Relaxed structures: Ga7As2Sb5

One point defect at a time was put into Ga7As2Sb5: Sb-on-Ga antisite (site 6 of 7); Sb vacancy (site 1 of 5). The perfect cell has 42 atoms. Its lattice was held, and the atoms relaxed.

A neutral Sb-on-Ga antisite (site 6 of 7) in Ga7As2Sb5 (Cm), 42-atom cell, spin-polarized, relaxed in r2SCAN:
42
Lattice="6.3748 3.6805 0 0 7.361 0 -2.1249 1.2268 24.262" pbc="T T T"
Ga 2.125 3.697 0.111
Ga 0.015 7.352 0.111
Ga 4.236 7.353 0.111
Sb 2.124 3.716 2.76
Sb 0.031 7.343 2.76
Sb 4.219 7.344 2.76
Ga -0.044 4.882 3.679
Ga 4.293 4.882 3.678
Ga 2.125 8.638 3.679
As -0.266 4.753 6.121
As 4.518 4.753 6.119
As 2.125 8.895 6.121
Sb 2.126 6.134 6.666
Ga -0.001 2.454 6.913
Ga 4.25 9.816 6.913
Sb 0 2.454 9.549
Sb 2.125 6.134 9.55
Sb 4.25 9.815 9.549
Ga 2.125 3.663 10.472
Ga -0.015 7.369 10.471
Ga 4.265 7.37 10.472
As 2.125 3.689 12.926
As 0.007 7.357 12.924
As 4.242 7.357 12.926
Ga -0.003 4.906 13.65
Ga 4.254 4.905 13.649
Ga 2.124 8.591 13.65
Sb -0.003 4.909 16.31
Sb 4.254 4.905 16.309
Sb 2.122 8.59 16.31
Ga -0.001 2.458 17.234
Ga 2.128 6.132 17.227
Ga 4.246 9.813 17.234
Sb 0 2.46 19.881
Sb 2.131 6.131 19.876
Sb 4.245 9.812 19.881
Ga 2.125 3.681 20.813
Ga 0.001 7.36 20.779
Ga 4.249 7.361 20.813
Sb 0 7.361 23.419
Sb 2.125 3.681 23.465
Sb 4.25 7.361 23.465

A neutral Sb-on-Ga antisite (site 6 of 7) in Ga7As2Sb5 (Cm), 42-atom cell, spin-polarized, relaxed in PBEsol:
42
Lattice="6.356 3.6691 0.0001 -0.0005 7.339 -0.0001 -2.1183 1.223 24.1825" pbc="T T T"
Ga 2.119 3.686 0.11
Ga 0.015 7.33 0.11
Ga 4.223 7.33 0.11
Sb 0.03 7.322 2.75
Sb 2.117 3.704 2.75
Sb 4.207 7.323 2.75
Ga -0.041 4.87 3.667
Ga 4.277 4.869 3.664
Ga 2.118 8.609 3.667
As -0.255 4.744 6.104
As 4.494 4.744 6.101
As 2.119 8.857 6.104
Sb 2.12 6.115 6.638
Ga -0.001 2.446 6.894
Ga 4.237 9.786 6.894
Sb 0 2.446 9.519
Sb 2.119 6.115 9.513
Sb 4.237 9.785 9.519
Ga 2.119 3.655 10.439
Ga -0.012 7.346 10.436
Ga 4.25 7.345 10.439
As 2.118 3.679 12.889
As 0.008 7.334 12.885
As 4.228 7.334 12.889
Ga -0.005 4.891 13.603
Ga 4.243 4.889 13.603
Ga 2.117 8.567 13.603
Sb -0.004 4.894 16.255
Sb 4.242 4.889 16.254
Sb 2.115 8.564 16.255
Ga -0.001 2.451 17.178
Ga 2.122 6.114 17.169
Ga 4.233 9.783 17.178
Sb 0 2.453 19.815
Sb 2.125 6.112 19.808
Sb 4.231 9.782 19.815
Ga 2.119 3.67 20.746
Ga 0.002 7.338 20.708
Ga 4.237 7.338 20.746
Sb 0.001 7.338 23.339
Sb 2.119 3.669 23.388
Sb 4.238 7.338 23.388
